Relaxed structures: ZrTi6N7

The amount of Cl in ZrTi6N7 was varied, by putting it in place of one N atom (site 1 of 4) in cells of 28 and 14 atoms. In each cell the atoms and the lattice relaxed.

Cl substituting for N (site 1 of 4) in ZrTi6N7 (I4/mmm), 7.14% Cl, relaxed in r2SCAN:
28
Lattice="-3.0182 3.0182 0.0001 -3.0184 -3.0184 -0.0001 1.5092 1.5098 16.3673" pbc="T T T"
N -3.02 -0.003 0.322
Zr -4.529 1.506 0.282
Zr -1.511 1.506 0.274
N -3.02 3.015 0.447
Ti -3.02 -0.003 2.564
N -4.53 1.506 2.588
N -1.511 1.506 2.582
Ti -3.02 3.015 2.656
N -3.02 -0.003 4.701
Ti -4.53 1.506 4.678
Ti -1.511 1.506 4.677
N -3.02 3.015 4.728
N -4.53 1.506 6.825
N -1.511 1.506 6.812
Ti -3.02 3.015 6.833
Ti -3.021 -0.003 6.866
N -3.02 -0.004 8.932
Ti -4.53 1.505 8.877
Ti -1.511 1.506 8.875
N -3.02 3.015 8.922
Ti -3.021 -0.004 10.937
Ti -3.02 3.014 10.944
N -4.53 1.505 11.748
Cl -1.511 1.505 12.17
Ti -4.53 1.505 13.714
N -3.021 -0.003 14.381
N -3.02 3.016 14.382
Ti -1.511 1.507 14.544

Cl substituting for N (site 1 of 4) in ZrTi6N7 (I4/mmm), 7.14% Cl, relaxed in PBEsol:
28
Lattice="-3.0164 3.0163 -0.0003 -3.015 -3.015 0.0002 1.5076 1.5063 15.8019" pbc="T T T"
Zr -4.526 1.504 0.187
Zr -1.51 1.504 0.181
N -3.018 -0.004 0.272
N -3.018 3.012 0.295
Ti -3.018 -0.003 2.468
N -4.526 1.505 2.453
N -1.51 1.504 2.463
Ti -3.018 3.012 2.534
Ti -4.526 1.505 4.541
N -3.018 -0.003 4.554
Ti -1.51 1.504 4.558
N -3.018 3.012 4.581
Ti -3.018 -0.003 6.661
N -4.526 1.505 6.672
N -1.51 1.504 6.652
Ti -3.018 3.013 6.651
N -3.018 -0.003 8.731
Ti -1.51 1.505 8.652
N -3.019 3.013 8.725
Ti -4.526 1.505 8.809
Ti -3.018 -0.003 10.716
Ti -0.002 -0.003 10.722
N -1.51 -1.511 11.117
Cl -1.511 1.505 11.623
Ti -4.526 1.505 13.257
N -3.017 -0.005 13.719
N -3.019 3.01 13.726
Ti -1.51 1.502 13.954

Cl substituting for N (site 1 of 4) in ZrTi6N7 (I4/mmm), 7.14% Cl, relaxed in HSE06:
28
Lattice="-3.0012 3.0009 -0.0003 -3.0011 -3.0008 0.0008 1.4993 1.4977 16.3251" pbc="T T T"
N -3.004 -0.005 0.315
Zr -4.504 1.495 0.307
Zr -1.503 1.495 0.305
N -3.004 2.996 0.444
Ti -3.004 -0.005 2.481
N -4.504 1.496 2.59
N -1.503 1.496 2.586
Ti -3.004 2.996 2.67
N -3.004 -0.004 4.678
Ti -4.504 1.496 4.656
Ti -1.503 1.496 4.653
N -3.004 2.997 4.708
N -4.504 1.497 6.788
N -1.503 1.497 6.776
Ti -3.003 2.997 6.763
Ti -3.004 -0.003 6.873
Ti -4.504 1.496 8.807
Ti -1.503 1.498 8.837
N -3.004 -0.004 8.903
N -3.003 2.997 8.875
Ti -3.003 -0.001 10.888
Ti -3.003 2.997 10.9
N -4.506 1.492 11.811
Cl -1.501 1.498 12.164
Ti -4.505 1.494 13.714
N -3.005 -0.008 14.358
N -3.006 2.992 14.36
Ti -1.504 1.491 14.546

Cl substituting for N (site 1 of 4) in ZrTi6N7 (I4/mmm), 14.3% Cl, relaxed in r2SCAN:
14
Lattice="0 -3.0342 0 -3.0342 0 0 1.5171 -1.5171 -17.0697" pbc="T T T"
Zr 0 -3.034 -16.701
N -1.517 -1.517 -16.667
N 0 -3.034 -14.431
Ti -1.517 -1.517 -14.353
Ti 0 -3.034 -12.313
N -1.517 -1.517 -12.31
N 0 -3.034 -10.185
Ti -1.517 -1.517 -10.213
Ti 0 -3.034 -8.157
N -1.517 -1.517 -8.115
Cl 0 -3.034 -5.5
Ti -1.517 -1.517 -3.893
N -1.517 -1.517 -1.875
Ti 0 -3.034 -1.845

Cl substituting for N (site 1 of 4) in ZrTi6N7 (I4/mmm), 14.3% Cl, relaxed in PBEsol:
14
Lattice="0 -3.0156 0 -3.0156 0 0 1.5078 -1.5078 -16.858" pbc="T T T"
Zr 0 -3.016 -16.512
N -1.508 -1.508 -16.458
N 0 -3.016 -14.257
Ti -1.508 -1.508 -14.196
Ti 0 -3.016 -12.151
N -1.508 -1.508 -12.163
Ti -1.508 -1.508 -10.082
N 0 -3.016 -10.05
Ti 0 -3.016 -8.042
N -1.508 -1.508 -7.981
Cl 0 -3.016 -5.408
Ti -1.508 -1.508 -3.875
N -1.508 -1.508 -1.898
Ti 0 -3.016 -1.793

Cl substituting for N (site 1 of 4) in ZrTi6N7 (I4/mmm), 14.3% Cl, relaxed in HSE06:
14
Lattice="0 -3.0149 0 -3.0149 0 0 1.5075 -1.5075 -17.0132" pbc="T T T"
Zr 0 -3.015 -16.641
N -1.507 -1.507 -16.614
N 0 -3.015 -14.387
Ti -1.507 -1.507 -14.309
Ti 0 -3.015 -12.285
N -1.507 -1.507 -12.269
N 0 -3.015 -10.16
Ti -1.507 -1.507 -10.184
Ti 0 -3.015 -8.144
N -1.507 -1.507 -8.091
Cl 0 -3.015 -5.464
Ti -1.507 -1.507 -3.871
N -1.507 -1.507 -1.869
Ti 0 -3.015 -1.818
